Relaxed structures: Sc6InSnC2

A uniaxial stress strained Sc6InSnC2 along [110]. Positive strain is tensile. The atoms and the rest of the lattice relaxed, so that the only stress is the imposed one.

Sc6InSnC2 (Fm-3m), -2% uniaxial strain along [110], relaxed in PBE (GPAW):
{"group": "Immm", "cell": {"a": 6.287, "b": 6.444, "c": 9.098}, "sites": [["C", "4j", 0, 0.5, 0.25], ["In", "2a", 0, 0, 0], ["Sc", "2b", 0, 0.5, 0.5], ["Sc", "2d", 0, 0.5, 0], ["Sc", "8k", 0.25, 0.25, 0.25], ["Sn", "2c", 0, 0, 0.5]]}

Sc6InSnC2 (Fm-3m), -1% uniaxial strain along [110], relaxed in PBE (GPAW):
{"group": "Immm", "cell": {"a": 6.351, "b": 6.429, "c": 9.085}, "sites": [["C", "4j", 0, 0.5, 0.25], ["In", "2a", 0, 0, 0], ["Sc", "2b", 0, 0.5, 0.5], ["Sc", "2d", 0, 0.5, 0], ["Sc", "8k", 0.25, 0.25, 0.25], ["Sn", "2c", 0, 0, 0.5]]}

Sc6InSnC2 (Fm-3m), +1% uniaxial strain along [110], relaxed in PBE (GPAW):
{"group": "Immm", "cell": {"a": 6.401, "b": 6.479, "c": 9.059}, "sites": [["C", "4j", 0, 0.5, 0.25], ["In", "2a", 0, 0, 0], ["Sc", "2b", 0, 0.5, 0.5], ["Sc", "2d", 0, 0.5, 0], ["Sc", "8k", 0.25, 0.25, 0.25], ["Sn", "2c", 0, 0, 0.5]]}

Sc6InSnC2 (Fm-3m), +2% uniaxial strain along [110], relaxed in PBE (GPAW):
{"group": "Immm", "cell": {"a": 6.388, "b": 6.543, "c": 9.046}, "sites": [["C", "4j", 0, 0.5, 0.25], ["In", "2a", 0, 0, 0], ["Sc", "2b", 0, 0.5, 0.5], ["Sc", "2d", 0, 0.5, 0], ["Sc", "8k", 0.25, 0.25, 0.25], ["Sn", "2c", 0, 0, 0.5]]}

Sc6InSnC2 (Fm-3m), +2% uniaxial strain along [110], other dimensions held, relaxed in PBE (GPAW):
{"group": "Immm", "cell": {"a": 6.415, "b": 6.543, "c": 9.072}, "sites": [["C", "4j", 0, 0.5, 0.25], ["In", "2a", 0, 0, 0], ["Sc", "2b", 0, 0.5, 0.5], ["Sc", "2d", 0, 0.5, 0], ["Sc", "8k", 0.25, 0.25, 0.25], ["Sn", "2c", 0, 0, 0.5]]}
